Relaxed structures: Sb6SeTe8

In Sb6SeTe8, one Te atom in 32 (site 7 of 8) was replaced by I or Bi. All runs used one cell of 60 atoms, in which the atoms and the lattice relaxed.

Sb6SeTe8 (P3m1), relaxed in r2SCAN+D3(BJ):
{"group": "P3m1", "cell": {"a": 4.249, "c": 30.713}, "sites": [["Sb", "1a", 0, 0, 0.3923], ["Sb", "1a", 0, 0, 0.6014], ["Sb", "1b", "1/3", "2/3", 0.0694], ["Sb", "1b", "1/3", "2/3", 0.2628], ["Sb", "1c", "2/3", "1/3", 0.7307], ["Sb", "1c", "2/3", "1/3", 0.9401], ["Se", "1a", 0, 0, 0.2165], ["Te", "1a", 0, 0, 0.0044], ["Te", "1a", 0, 0, 0.7863], ["Te", "1b", "1/3", "2/3", 0.4483], ["Te", "1b", "1/3", "2/3", 0.6659], ["Te", "1b", "1/3", "2/3", 0.8843], ["Te", "1c", "2/3", "1/3", 0.1247], ["Te", "1c", "2/3", "1/3", 0.3272], ["Te", "1c", "2/3", "1/3", 0.5457]]}

Sb6SeTe8 (P3m1), relaxed in rVV10:
{"group": "P3m1", "cell": {"a": 4.364, "c": 30.346}, "sites": [["Sb", "1a", 0, 0, 0.4006], ["Sb", "1a", 0, 0, 0.6058], ["Sb", "1b", "1/3", "2/3", 0.7394], ["Sb", "1b", "1/3", "2/3", 0.9281], ["Sb", "1c", "2/3", "1/3", 0.0618], ["Sb", "1c", "2/3", "1/3", 0.2671], ["Se", "1a", 0, 0, 0.7873], ["Te", "1a", 0, 0, 0.21], ["Te", "1a", 0, 0, 0.9957], ["Te", "1b", "1/3", "2/3", 0.1191], ["Te", "1b", "1/3", "2/3", 0.3341], ["Te", "1b", "1/3", "2/3", 0.5486], ["Te", "1c", "2/3", "1/3", 0.4577], ["Te", "1c", "2/3", "1/3", 0.6732], ["Te", "1c", "2/3", "1/3", 0.8714]]}

Sb6SeTe8 (P3m1), relaxed in r2SCAN+D4:
{"group": "P3m1", "cell": {"a": 4.257, "c": 30.924}, "sites": [["Sb", "1a", 0, 0, 0.3983], ["Sb", "1a", 0, 0, 0.608], ["Sb", "1b", "1/3", "2/3", 0.7368], ["Sb", "1b", "1/3", "2/3", 0.9309], ["Sb", "1c", "2/3", "1/3", 0.0596], ["Sb", "1c", "2/3", "1/3", 0.2696], ["Se", "1a", 0, 0, 0.7828], ["Te", "1a", 0, 0, 0.2145], ["Te", "1a", 0, 0, 0.9957], ["Te", "1b", "1/3", "2/3", 0.115], ["Te", "1b", "1/3", "2/3", 0.3342], ["Te", "1b", "1/3", "2/3", 0.5524], ["Te", "1c", "2/3", "1/3", 0.4536], ["Te", "1c", "2/3", "1/3", 0.6727], ["Te", "1c", "2/3", "1/3", 0.876]]}

Sb6SeTe8 (P3m1), relaxed in HSE06+D3(BJ):
{"group": "P3m1", "cell": {"a": 4.181, "c": 29.435}, "sites": [["Sb", "1a", 0, 0, 0.4002], ["Sb", "1a", 0, 0, 0.6056], ["Sb", "1b", "1/3", "2/3", 0.062], ["Sb", "1b", "1/3", "2/3", 0.2674], ["Sb", "1c", "2/3", "1/3", 0.7388], ["Sb", "1c", "2/3", "1/3", 0.929], ["Se", "1a", 0, 0, 0.7871], ["Te", "1a", 0, 0, 0.2097], ["Te", "1a", 0, 0, 0.9963], ["Te", "1b", "1/3", "2/3", 0.4581], ["Te", "1b", "1/3", "2/3", 0.6726], ["Te", "1b", "1/3", "2/3", 0.8717], ["Te", "1c", "2/3", "1/3", 0.12], ["Te", "1c", "2/3", "1/3", 0.3341], ["Te", "1c", "2/3", "1/3", 0.5475]]}

I substituting for Te (site 7 of 8) in Sb6SeTe8 (P3m1), 1 in 32, relaxed in r2SCAN+D3(BJ):
{"group": "P3m1", "cell": {"a": 8.542, "c": 30.557}, "sites": [["I", "1a", 0, 0, 0.881], ["Sb", "1a", 0, 0, 0.0687], ["Sb", "1a", 0, 0, 0.2625], ["Sb", "1b", "1/3", "2/3", 0.3913], ["Sb", "1b", "1/3", "2/3", 0.5997], ["Sb", "1c", "2/3", "1/3", 0.7283], ["Sb", "1c", "2/3", "1/3", 0.94], ["Sb", "3d", 0.0008, 0.5004, 0.2627], ["Sb", "3d", 0.1668, 0.3335, 0.7293], ["Sb", "3d", 0.1719, 0.3438, 0.9445], ["Sb", "3d", 0.3334, 0.1667, 0.6], ["Sb", "3d", 0.3339, 0.1669, 0.3918], ["Sb", "3d", 0.5021, 0.0043, 0.0738], ["Se", "1b", "1/3", "2/3", 0.2161], ["Se", "3d", 0.3324, 0.1662, 0.2161], ["Te", "1a", 0, 0, 0.447], ["Te", "1a", 0, 0, 0.6646], ["Te", "1b", "1/3", "2/3", 0.0038], ["Te", "1b", "1/3", "2/3", 0.785], ["Te", "1c", "2/3", "1/3", 0.1289], ["Te", "1c", "2/3", "1/3", 0.3262], ["Te", "1c", "2/3", "1/3", 0.5442], ["Te", "3d", 0.0001, 0.5001, 0.4473], ["Te", "3d", 0.0012, 0.5006, 0.6643], ["Te", "3d", 0.0043, 0.5021, 0.8867], ["Te", "3d", 0.1661, 0.3322, 0.1265], ["Te", "3d", 0.1663, 0.3326, 0.5442], ["Te", "3d", 0.1667, 0.3335, 0.3263], ["Te", "3d", 0.3356, 0.1678, 0.0063], ["Te", "3d", 0.3364, 0.1682, 0.7844]]}

I substituting for Te (site 7 of 8) in Sb6SeTe8 (P3m1), 1 in 32, relaxed in rVV10:
{"group": "P3m1", "cell": {"a": 8.763, "c": 30.261}, "sites": [["I", "1a", 0, 0, 0.8788], ["Sb", "1a", 0, 0, 0.0705], ["Sb", "1a", 0, 0, 0.2611], ["Sb", "1b", "1/3", "2/3", 0.3938], ["Sb", "1b", "1/3", "2/3", 0.5979], ["Sb", "1c", "2/3", "1/3", 0.7303], ["Sb", "1c", "2/3", "1/3", 0.9368], ["Sb", "3d", 0.0009, 0.5005, 0.2607], ["Sb", "3d", 0.1668, 0.3335, 0.7317], ["Sb", "3d", 0.1722, 0.3443, 0.9425], ["Sb", "3d", 0.3332, 0.1666, 0.5984], ["Sb", "3d", 0.3339, 0.1669, 0.3939], ["Sb", "3d", 0.5022, 0.0043, 0.0761], ["Se", "1b", "1/3", "2/3", 0.2126], ["Se", "3d", 0.3324, 0.1662, 0.2127], ["Te", "1a", 0, 0, 0.4503], ["Te", "1a", 0, 0, 0.6649], ["Te", "1b", "1/3", "2/3", 0.0029], ["Te", "1b", "1/3", "2/3", 0.7888], ["Te", "1c", "2/3", "1/3", 0.1325], ["Te", "1c", "2/3", "1/3", 0.3259], ["Te", "1c", "2/3", "1/3", 0.5412], ["Te", "3d", 0.0014, 0.5007, 0.6643], ["Te", "3d", 0.0037, 0.5019, 0.8825], ["Te", "3d", 0.1658, 0.3316, 0.1299], ["Te", "3d", 0.1663, 0.3326, 0.541], ["Te", "3d", 0.1669, 0.3338, 0.3262], ["Te", "3d", 0.335, 0.1675, 0.0057], ["Te", "3d", 0.3372, 0.1686, 0.7877], ["Te", "3d", 0.5001, 0.0001, 0.4507]]}

Bi substituting for Te (site 7 of 8) in Sb6SeTe8 (P3m1), 1 in 32, relaxed in r2SCAN+D3(BJ) (doubtful: two programs disagree under rVV10):
{"group": "P3m1", "cell": {"a": 8.485, "c": 30.669}, "sites": [["Bi", "1a", 0, 0, 0.8768], ["Sb", "1a", 0, 0, 0.0742], ["Sb", "1a", 0, 0, 0.2618], ["Sb", "1b", "1/3", "2/3", 0.3918], ["Sb", "1b", "1/3", "2/3", 0.6017], ["Sb", "1c", "2/3", "1/3", 0.7313], ["Sb", "1c", "2/3", "1/3", 0.9456], ["Sb", "3d", 0.0005, 0.5003, 0.0674], ["Sb", "3d", 0.1647, 0.3295, 0.9354], ["Sb", "3d", 0.1668, 0.3336, 0.7321], ["Sb", "3d", 0.3333, 0.1667, 0.6021], ["Sb", "3d", 0.3334, 0.1667, 0.3924], ["Sb", "3d", 0.5001, 0.0002, 0.2624], ["Se", "1b", "1/3", "2/3", 0.216], ["Se", "3d", 0.3335, 0.1667, 0.2156], ["Te", "1a", 0, 0, 0.4486], ["Te", "1a", 0, 0, 0.6668], ["Te", "1b", "1/3", "2/3", 0.0062], ["Te", "1b", "1/3", "2/3", 0.7878], ["Te", "1c", "2/3", "1/3", 0.1245], ["Te", "1c", "2/3", "1/3", 0.3273], ["Te", "1c", "2/3", "1/3", 0.5462], ["Te", "3d", 0, 0.5, 0.6668], ["Te", "3d", 0.0003, 0.5001, 0.4485], ["Te", "3d", 0.1666, 0.3331, 0.3271], ["Te", "3d", 0.1666, 0.3332, 0.5461], ["Te", "3d", 0.1684, 0.3367, 0.1255], ["Te", "3d", 0.3303, 0.1651, 0.0045], ["Te", "3d", 0.3335, 0.1667, 0.7879], ["Te", "3d", 0.5014, 0.0028, 0.8839]]}

Bi substituting for Te (site 7 of 8) in Sb6SeTe8 (P3m1), 1 in 32, relaxed in rVV10 (doubtful: two programs disagree under rVV10):
{"group": "P3m1", "cell": {"a": 8.709, "c": 30.452}, "sites": [["Bi", "1a", 0, 0, 0.8748], ["Sb", "1a", 0, 0, 0.0767], ["Sb", "1a", 0, 0, 0.2603], ["Sb", "1b", "1/3", "2/3", 0.3939], ["Sb", "1b", "1/3", "2/3", 0.5988], ["Sb", "1c", "2/3", "1/3", 0.7318], ["Sb", "1c", "2/3", "1/3", 0.9443], ["Sb", "3d", 0.0005, 0.5002, 0.07], ["Sb", "3d", 0.1653, 0.3307, 0.9343], ["Sb", "3d", 0.1669, 0.3337, 0.7336], ["Sb", "3d", 0.3331, 0.1666, 0.3941], ["Sb", "3d", 0.3333, 0.1667, 0.5999], ["Sb", "3d", 0.5003, 0.0007, 0.2606], ["Se", "1b", "1/3", "2/3", 0.2129], ["Se", "3d", 0.3341, 0.167, 0.2125], ["Te", "1a", 0, 0, 0.4515], ["Te", "1a", 0, 0, 0.6662], ["Te", "1b", "1/3", "2/3", 0.0073], ["Te", "1b", "1/3", "2/3", 0.7905], ["Te", "1c", "2/3", "1/3", 0.1282], ["Te", "1c", "2/3", "1/3", 0.3273], ["Te", "1c", "2/3", "1/3", 0.5426], ["Te", "3d", 0.0001, 0.5001, 0.4513], ["Te", "3d", 0.1665, 0.333, 0.327], ["Te", "3d", 0.1665, 0.3331, 0.5424], ["Te", "3d", 0.168, 0.3361, 0.1293], ["Te", "3d", 0.3313, 0.1656, 0.0049], ["Te", "3d", 0.3337, 0.1669, 0.7902], ["Te", "3d", 0.5001, 0.0001, 0.6661], ["Te", "3d", 0.5011, 0.0023, 0.8814]]}

Bi substituting for Te (site 7 of 8) in Sb6SeTe8 (P3m1), 1 in 32, relaxed in r2SCAN+D4:
{"group": "P3m1", "cell": {"a": 8.5, "c": 30.863}, "sites": [["Bi", "1a", 0, 0, 0.8774], ["Sb", "1a", 0, 0, 0.0739], ["Sb", "1a", 0, 0, 0.2621], ["Sb", "1b", "1/3", "2/3", 0.3915], ["Sb", "1b", "1/3", "2/3", 0.602], ["Sb", "1c", "2/3", "1/3", 0.7311], ["Sb", "1c", "2/3", "1/3", 0.9459], ["Sb", "3d", 0.0004, 0.5002, 0.067], ["Sb", "3d", 0.1648, 0.3296, 0.9355], ["Sb", "3d", 0.1668, 0.3335, 0.732], ["Sb", "3d", 0.3334, 0.1667, 0.6026], ["Sb", "3d", 0.3334, 0.1667, 0.3921], ["Sb", "3d", 0.5001, 0.0002, 0.2627], ["Se", "1b", "1/3", "2/3", 0.2166], ["Se", "3d", 0.3334, 0.1667, 0.2163], ["Te", "1a", 0, 0, 0.448], ["Te", "1a", 0, 0, 0.6669], ["Te", "1b", "1/3", "2/3", 0.0063], ["Te", "1b", "1/3", "2/3", 0.7873], ["Te", "1c", "2/3", "1/3", 0.1238], ["Te", "1c", "2/3", "1/3", 0.3273], ["Te", "1c", "2/3", "1/3", 0.547], ["Te", "3d", 0.0002, 0.5001, 0.4478], ["Te", "3d", 0.1666, 0.3332, 0.3272], ["Te", "3d", 0.1666, 0.3332, 0.5469], ["Te", "3d", 0.1683, 0.3367, 0.1247], ["Te", "3d", 0.3305, 0.1652, 0.0043], ["Te", "3d", 0.3334, 0.1667, 0.7873], ["Te", "3d", 0.5, 0, 0.6669], ["Te", "3d", 0.5014, 0.0027, 0.8844]]}

Bi substituting for Te (site 7 of 8) in Sb6SeTe8 (P3m1), 1 in 32, relaxed in HSE06+D3(BJ):
{"group": "P3m1", "cell": {"a": 8.34, "c": 29.455}, "sites": [["Bi", "1a", 0, 0, 0.8738], ["Sb", "1a", 0, 0, 0.0757], ["Sb", "1a", 0, 0, 0.2607], ["Sb", "1b", "1/3", "2/3", 0.3944], ["Sb", "1b", "1/3", "2/3", 0.5992], ["Sb", "1c", "2/3", "1/3", 0.7317], ["Sb", "1c", "2/3", "1/3", 0.9435], ["Sb", "3d", 0.001, 0.5005, 0.0695], ["Sb", "3d", 0.1649, 0.3299, 0.9344], ["Sb", "3d", 0.167, 0.334, 0.7337], ["Sb", "3d", 0.3331, 0.1665, 0.3943], ["Sb", "3d", 0.3333, 0.1666, 0.6001], ["Sb", "3d", 0.5004, 0.0008, 0.2609], ["Se", "1b", "1/3", "2/3", 0.2127], ["Se", "3d", 0.3341, 0.167, 0.2121], ["Te", "1a", 0, 0, 0.4527], ["Te", "1a", 0, 0, 0.6664], ["Te", "1b", "1/3", "2/3", 0.0062], ["Te", "1b", "1/3", "2/3", 0.7919], ["Te", "1c", "2/3", "1/3", 0.1283], ["Te", "1c", "2/3", "1/3", 0.3276], ["Te", "1c", "2/3", "1/3", 0.5418], ["Te", "3d", 0.0001, 0.5001, 0.4526], ["Te", "3d", 0.0007, 0.5003, 0.6661], ["Te", "3d", 0.1664, 0.3328, 0.5417], ["Te", "3d", 0.1665, 0.3331, 0.3274], ["Te", "3d", 0.1684, 0.3367, 0.1294], ["Te", "3d", 0.3295, 0.1648, 0.0045], ["Te", "3d", 0.335, 0.1675, 0.7911], ["Te", "3d", 0.5016, 0.0032, 0.8801]]}
